Relaxed structures: Sc3Te2S2

In Sc3Te2S2, every Sc atom was replaced by In or La. Each began in the structure of Sc3Te2S2, and the atoms and the lattice relaxed within its symmetry.

La3Te2S2 (C2/m), relaxed in PBEsol (VASP):
{"group": "C2/m", "cell": {"a": 13.685, "b": 4.212, "c": 7.822, "beta": 98.8}, "sites": [["La", "2a", 0, 0, 0], ["La", "4i", 0.2352, 0, 0.7573], ["S", "4i", 0.1316, 0.5, 0.9131], ["Te", "4i", 0.1182, 0, 0.3756]]}

In3Te2S2 (C2/m), held on the lattice of Sc3Te2S2, relaxed in r2SCAN (VASP):
{"group": "C2/m", "cell": {"a": 12.693, "b": 3.813, "c": 6.987, "beta": 98.28}, "sites": [["In", "2a", 0, 0, 0], ["In", "4i", 0.2457, 0.5, 0.2397], ["S", "4i", 0.1314, 0.5, 0.893], ["Te", "4i", 0.1109, 0, 0.3884]]}

In3Te2S2 (C2/m), held on the lattice of Sc3Te2S2, relaxed in PBEsol (VASP):
{"group": "C2/m", "cell": {"a": 12.49, "b": 3.747, "c": 6.873, "beta": 98.42}, "sites": [["In", "2a", 0, 0, 0], ["In", "4i", 0.2434, 0.5, 0.2376], ["S", "4i", 0.1297, 0.5, 0.8868], ["Te", "4i", 0.1076, 0, 0.3947]]}
